Relaxed structures: Mo4S3SeTe4

In Mo4S3SeTe4, one Te atom in 12 (site 1 of 4) was replaced by Cl, Br or Sb. All runs used one cell of 36 atoms, in which the atoms and the lattice relaxed.

Cl substituting for Te (site 1 of 4) in Mo4S3SeTe4 (P3m1), 1 in 12, relaxed in r2SCAN+rVV10 (VASP):
{"group": "P31m", "cell": {"a": 5.81, "c": 26.635}, "sites": [["Cl", "1a", 0, 0, 0.0636], ["Mo", "1a", 0, 0, 0.369], ["Mo", "1a", 0, 0, 0.8774], ["Mo", "2b", "1/3", "2/3", 0.3691], ["Mo", "2b", "1/3", "2/3", 0.8777], ["Mo", "3c", 0, 0.3303, 0.1217], ["Mo", "3c", 0, 0.3333, 0.628], ["S", "3c", 0, 0.3322, 0.9337], ["S", "3c", 0, 0.3335, 0.3135], ["S", "3c", 0, 0.3336, 0.8214], ["Se", "3c", 0, 0.3333, 0.4312], ["Te", "1a", 0, 0, 0.1942], ["Te", "1a", 0, 0, 0.5578], ["Te", "1a", 0, 0, 0.6984], ["Te", "2b", "1/3", "2/3", 0.0506], ["Te", "2b", "1/3", "2/3", 0.192], ["Te", "2b", "1/3", "2/3", 0.5578], ["Te", "2b", "1/3", "2/3", 0.6984]]}

Cl substituting for Te (site 1 of 4) in Mo4S3SeTe4 (P3m1), 1 in 12, relaxed in rev-vdW-DF2 (VASP):
{"group": "P31m", "cell": {"a": 5.797, "c": 26.437}, "sites": [["Cl", "1a", 0, 0, 0.9371], ["Mo", "1a", 0, 0, 0.1228], ["Mo", "1a", 0, 0, 0.6308], ["Mo", "2b", "1/3", "2/3", 0.1226], ["Mo", "2b", "1/3", "2/3", 0.6308], ["Mo", "3c", 0, "2/3", 0.3721], ["Mo", "3c", 0, 0.6707, 0.8784], ["S", "3c", 0, 0.6664, 0.1797], ["S", "3c", 0, 0.6664, 0.6872], ["S", "3c", 0, 0.6678, 0.0657], ["Se", "3c", 0, 0.6667, 0.5674], ["Te", "1a", 0, 0, 0.3005], ["Te", "1a", 0, 0, 0.4435], ["Te", "1a", 0, 0, 0.8043], ["Te", "2b", "1/3", "2/3", 0.3005], ["Te", "2b", "1/3", "2/3", 0.4435], ["Te", "2b", "1/3", "2/3", 0.8069], ["Te", "2b", "1/3", "2/3", 0.9506]]}

Cl substituting for Te (site 1 of 4) in Mo4S3SeTe4 (P3m1), 1 in 12, relaxed in vdW-DF2 (VASP):
{"group": "P31m", "cell": {"a": 6.063, "c": 27.698}, "sites": [["Cl", "1a", 0, 0, 0.9356], ["Mo", "1a", 0, 0, 0.1218], ["Mo", "1a", 0, 0, 0.632], ["Mo", "2b", "1/3", "2/3", 0.1217], ["Mo", "2b", "1/3", "2/3", 0.632], ["Mo", "3c", 0, 0.6667, 0.3716], ["Mo", "3c", 0, 0.6683, 0.8783], ["S", "3c", 0, 0.6665, 0.6861], ["S", "3c", 0, 0.6666, 0.1767], ["S", "3c", 0, 0.6676, 0.0669], ["Se", "3c", 0, 0.6667, 0.5709], ["Te", "1a", 0, 0, 0.3027], ["Te", "1a", 0, 0, 0.4403], ["Te", "1a", 0, 0, 0.8078], ["Te", "2b", "1/3", "2/3", 0.3027], ["Te", "2b", "1/3", "2/3", 0.4403], ["Te", "2b", "1/3", "2/3", 0.8097], ["Te", "2b", "1/3", "2/3", 0.948]]}

Br substituting for Te (site 1 of 4) in Mo4S3SeTe4 (P3m1), 1 in 12, relaxed in r2SCAN+rVV10 (VASP):
{"group": "P31m", "cell": {"a": 5.821, "c": 26.645}, "sites": [["Br", "1a", 0, 0, 0.0577], ["Mo", "1a", 0, 0, 0.3695], ["Mo", "1a", 0, 0, 0.8774], ["Mo", "2b", "1/3", "2/3", 0.3695], ["Mo", "2b", "1/3", "2/3", 0.8776], ["Mo", "3c", 0, 0.3333, 0.6281], ["Mo", "3c", 0, 0.3352, 0.122], ["S", "3c", 0, 0.3325, 0.9336], ["S", "3c", 0, 0.3334, 0.314], ["S", "3c", 0, 0.3335, 0.8214], ["Se", "3c", 0, 0.3333, 0.4316], ["Te", "1a", 0, 0, 0.1931], ["Te", "1a", 0, 0, 0.558], ["Te", "1a", 0, 0, 0.6984], ["Te", "2b", "1/3", "2/3", 0.0509], ["Te", "2b", "1/3", "2/3", 0.1926], ["Te", "2b", "1/3", "2/3", 0.558], ["Te", "2b", "1/3", "2/3", 0.6983]]}

Br substituting for Te (site 1 of 4) in Mo4S3SeTe4 (P3m1), 1 in 12, relaxed in rev-vdW-DF2 (VASP):
{"group": "P31m", "cell": {"a": 5.808, "c": 26.433}, "sites": [["Br", "1a", 0, 0, 0.0569], ["Mo", "1a", 0, 0, 0.3697], ["Mo", "1a", 0, 0, 0.8771], ["Mo", "2b", "1/3", "2/3", 0.3697], ["Mo", "2b", "1/3", "2/3", 0.8773], ["Mo", "3c", 0, 0.3333, 0.6281], ["Mo", "3c", 0, 0.3346, 0.122], ["S", "3c", 0, 0.3325, 0.9342], ["S", "3c", 0, 0.3334, 0.3132], ["S", "3c", 0, 0.3335, 0.8203], ["Se", "3c", 0, 0.3333, 0.433], ["Te", "1a", 0, 0, 0.1945], ["Te", "1a", 0, 0, 0.5567], ["Te", "1a", 0, 0, 0.6996], ["Te", "2b", "1/3", "2/3", 0.0496], ["Te", "2b", "1/3", "2/3", 0.1938], ["Te", "2b", "1/3", "2/3", 0.5568], ["Te", "2b", "1/3", "2/3", 0.6996]]}

Br substituting for Te (site 1 of 4) in Mo4S3SeTe4 (P3m1), 1 in 12, relaxed in vdW-DF2 (VASP):
{"group": "P31m", "cell": {"a": 6.072, "c": 27.746}, "sites": [["Br", "1a", 0, 0, 0.0605], ["Mo", "1a", 0, 0, 0.3686], ["Mo", "1a", 0, 0, 0.8777], ["Mo", "2b", "1/3", "2/3", 0.3685], ["Mo", "2b", "1/3", "2/3", 0.8778], ["Mo", "3c", 0, 0.3333, 0.6285], ["Mo", "3c", 0, 0.3508, 0.1224], ["S", "3c", 0, 0.3325, 0.9325], ["S", "3c", 0, 0.3332, 0.3146], ["S", "3c", 0, 0.3335, 0.823], ["Se", "3c", 0, 0.3334, 0.4295], ["Te", "1a", 0, 0, 0.1893], ["Te", "1a", 0, 0, 0.5599], ["Te", "1a", 0, 0, 0.6972], ["Te", "2b", "1/3", "2/3", 0.0515], ["Te", "2b", "1/3", "2/3", 0.1927], ["Te", "2b", "1/3", "2/3", 0.5599], ["Te", "2b", "1/3", "2/3", 0.6972]]}

Sb substituting for Te (site 1 of 4) in Mo4S3SeTe4 (P3m1), 1 in 12, relaxed in r2SCAN+rVV10 (VASP) (doubtful: two programs disagree under rev-vdW-DF2):
{"group": "P31m", "cell": {"a": 5.8, "c": 26.959}, "sites": [["Mo", "1a", 0, 0, 0.3717], ["Mo", "1a", 0, 0, 0.8747], ["Mo", "2b", "1/3", "2/3", 0.3716], ["Mo", "2b", "1/3", "2/3", 0.8746], ["Mo", "3c", 0, 0.3333, 0.6277], ["Mo", "3c", 0, 0.3391, 0.1245], ["S", "3c", 0, 0.3332, 0.3164], ["S", "3c", 0, 0.3333, 0.9305], ["S", "3c", 0, 0.3333, 0.8189], ["Sb", "1a", 0, 0, 0.0513], ["Se", "3c", 0, 0.3334, 0.4333], ["Te", "1a", 0, 0, 0.1927], ["Te", "1a", 0, 0, 0.5582], ["Te", "1a", 0, 0, 0.6972], ["Te", "2b", "1/3", "2/3", 0.0534], ["Te", "2b", "1/3", "2/3", 0.1951], ["Te", "2b", "1/3", "2/3", 0.5582], ["Te", "2b", "1/3", "2/3", 0.6972]]}

Sb substituting for Te (site 1 of 4) in Mo4S3SeTe4 (P3m1), 1 in 12, relaxed in rev-vdW-DF2 (VASP) (doubtful: two programs disagree under rev-vdW-DF2):
{"group": "P31m", "cell": {"a": 5.792, "c": 26.706}, "sites": [["Mo", "1a", 0, 0, 0.3716], ["Mo", "1a", 0, 0, 0.8747], ["Mo", "2b", "1/3", "2/3", 0.3716], ["Mo", "2b", "1/3", "2/3", 0.8747], ["Mo", "3c", 0, 0.3334, 0.6278], ["Mo", "3c", 0, 0.3399, 0.1242], ["S", "3c", 0, 0.3331, 0.9314], ["S", "3c", 0, 0.3331, 0.3154], ["S", "3c", 0, 0.3333, 0.8181], ["Sb", "1a", 0, 0, 0.0498], ["Se", "3c", 0, 0.3334, 0.4345], ["Te", "1a", 0, 0, 0.1936], ["Te", "1a", 0, 0, 0.5571], ["Te", "1a", 0, 0, 0.6987], ["Te", "2b", "1/3", "2/3", 0.0518], ["Te", "2b", "1/3", "2/3", 0.1961], ["Te", "2b", "1/3", "2/3", 0.5571], ["Te", "2b", "1/3", "2/3", 0.6987]]}

Sb substituting for Te (site 1 of 4) in Mo4S3SeTe4 (P3m1), 1 in 12, relaxed in vdW-DF2 (VASP):
{"group": "P31m", "cell": {"a": 6.055, "c": 28.082}, "sites": [["Mo", "1a", 0, 0, 0.1251], ["Mo", "1a", 0, 0, 0.6291], ["Mo", "2b", "1/3", "2/3", 0.1252], ["Mo", "2b", "1/3", "2/3", 0.6292], ["Mo", "3c", 0, 0.6608, 0.8756], ["Mo", "3c", 0, 0.6667, 0.3718], ["S", "3c", 0, 0.6667, 0.0708], ["S", "3c", 0, 0.6667, 0.1794], ["S", "3c", 0, 0.6668, 0.6828], ["Sb", "1a", 0, 0, 0.9473], ["Se", "3c", 0, 0.6666, 0.5687], ["Te", "1a", 0, 0, 0.3037], ["Te", "1a", 0, 0, 0.4397], ["Te", "1a", 0, 0, 0.8091], ["Te", "2b", "1/3", "2/3", 0.3037], ["Te", "2b", "1/3", "2/3", 0.4397], ["Te", "2b", "1/3", "2/3", 0.8064], ["Te", "2b", "1/3", "2/3", 0.9452]]}
